Relaxed structures: Pb2CdTe3

In Pb2CdTe3, every Te atom was replaced by S or Se. Each began in the structure of Pb2CdTe3, and the atoms and the lattice relaxed within its symmetry.

Pb2CdTe3 (P-3m1), relaxed in RPBE (SIESTA):
{"group": "P-3m1", "cell": {"a": 4.613, "c": 11.285}, "sites": [["Cd", "1b", 0, 0, 0.5], ["Pb", "2d", "1/3", "2/3", 0.8258], ["Te", "1a", 0, 0, 0], ["Te", "2d", "1/3", "2/3", 0.3522]]}

Pb2CdS3 (P-3m1), relaxed in PBE (VASP):
{"group": "P-3m1", "cell": {"a": 4.129, "c": 10.102}, "sites": [["Cd", "1b", 0, 0, 0.5], ["Pb", "2d", "1/3", "2/3", 0.8239], ["S", "1a", 0, 0, 0], ["S", "2d", "1/3", "2/3", 0.3547]]}

Pb2CdS3 (P-3m1), relaxed in RPBE (SIESTA):
{"group": "P-3m1", "cell": {"a": 4.193, "c": 10.253}, "sites": [["Cd", "1b", 0, 0, 0.5], ["Pb", "2d", "1/3", "2/3", 0.8235], ["S", "1a", 0, 0, 0], ["S", "2d", "1/3", "2/3", 0.3557]]}

Pb2CdSe3 (P-3m1), relaxed in RPBE (SIESTA):
{"group": "P-3m1", "cell": {"a": 4.363, "c": 10.659}, "sites": [["Cd", "1b", 0, 0, 0.5], ["Pb", "2d", "1/3", "2/3", 0.8242], ["Se", "1a", 0, 0, 0], ["Se", "2d", "1/3", "2/3", 0.3551]]}
